Relaxed structures: CH4N2S

In CH4N2S, every S atom was replaced by O, Se or Te. Each began in the structure of CH4N2S, and the atoms and the lattice relaxed within its symmetry.

CH4N2Se (Pmc21), held on the lattice of CH4N2S, relaxed in HSE06+D3 (VASP):
{"group": "Pmc2_1", "cell": {"a": 8.455, "b": 5.498, "c": 7.499}, "sites": [["C", "2a", 0, 0.0885, 0.0945], ["C", "2b", 0.5, 0.4129, 0.8681], ["H", "4c", 0.1321, 0.1869, 0.6928], ["H", "4c", 0.2394, 0.0442, 0.0884], ["H", "4c", 0.2606, 0.4571, 0.8741], ["H", "4c", 0.368, 0.3115, 0.2703], ["N", "4c", 0.1345, 0.0201, 0.6355], ["N", "4c", 0.3655, 0.4784, 0.3273], ["Se", "2a", 0, 0.3928, 0.9851], ["Se", "2b", 0.5, 0.1083, 0.9771]]}

CH4N2Se (Pmc21), held on the lattice of CH4N2S, relaxed in r2SCAN+D3(BJ) (our DFT code):
{"group": "Pmc2_1", "cell": {"a": 8.449, "b": 5.489, "c": 7.295}, "sites": [["C", "2a", 0, 0.0888, 0.1004], ["C", "2b", 0.5, 0.4124, 0.8622], ["H", "4c", 0.1321, 0.1942, 0.6905], ["H", "4c", 0.2393, 0.0424, 0.0895], ["H", "4c", 0.2607, 0.4587, 0.8729], ["H", "4c", 0.3679, 0.3042, 0.2728], ["N", "4c", 0.1351, 0.0218, 0.6407], ["N", "4c", 0.3649, 0.4768, 0.3222], ["Se", "2a", 0, 0.3976, 0.9939], ["Se", "2b", 0.5, 0.1033, 0.9681]]}
